Tetragonal PdFePt3Ni3 from first principles

PdFePt3Ni3 was modelled from MnFePt3Ni3 (P-4m2; itself made from Ni3Fe by substitution) by replacing Mn by Pd.

How was it computed?
The geometry is from PBE (VASP, 500 eV cutoff) under symmetry constraints. Single-point runs followed with r2SCAN (VASP). Values from the machine-learned potential PET-OMat-S follow a separate relaxation.

Computing times, on virtual CPUs of a shared server
Method | k-points | One run
PBE (VASP) | 10×10×5 | 3.3 min on 4 CPUs
r2SCAN (VASP) | 10×10×5 | 4 min on 16 CPUs
PET-OMat-S | n/a | under 1 s on 1 CPU
One run is the wall time to compute the 8-atom cell from scratch, at fixed geometry with those k-points, plus any analysis of its bands, orbitals and charges, which differs between methods.

The density of states is a broadened average over interpolated bands, and can be 20% or more from the value at the Fermi level itself. Bulk PdFePt3Ni3 was computed with parallel spins. At its relaxed geometry under PBE, one antiparallel start ends within 15 meV per magnetic atom, so the true order is left open.

Where are the atoms?
The crystal is tetragonal (P-4m2). Its primitive cell in JSON:
{"lattice_angstrom": [[3.7845, 0.0, 0.0], [0.0, 3.7845, 0.0], [0.0, 0.0, 7.5369]], "species": ["Pd", "Fe", "Ni", "Ni", "Ni", "Pt", "Pt", "Pt"], "fractional": [[0.0, 0.0, 0.0], [0.0, 0.0, 0.5], [0.0, 0.5, 0.2669], [0.5, 0.5, 0.5], [0.5, 0.0, 0.7331], [0.5, 0.5, 0.0], [0.5, 0.0, 0.2685], [0.0, 0.5, 0.7315]]}

What is known of its stability?
At 0 K, PET-OMat-S finds no imaginary vibration in a supercell of 32 atoms.

What does the calculation predict?
Property | PBE | PET-OMat-S | r2SCAN
Formation energy (eV/atom) | −0.120 | −0.129 | n/a
Spin moment per atom (μB) | 0.80 | n/a | 0.87
Volume per atom (Å³) | 13.49 | 13.42 | n/a
Bulk modulus (GPa) | n/a | 193 | n/a
Density of states at E_F (states/eV per atom) | 0.97 | n/a | 0.69

It has no band gap in PBE, and the states at the Fermi level are mainly Ni d and Pt d.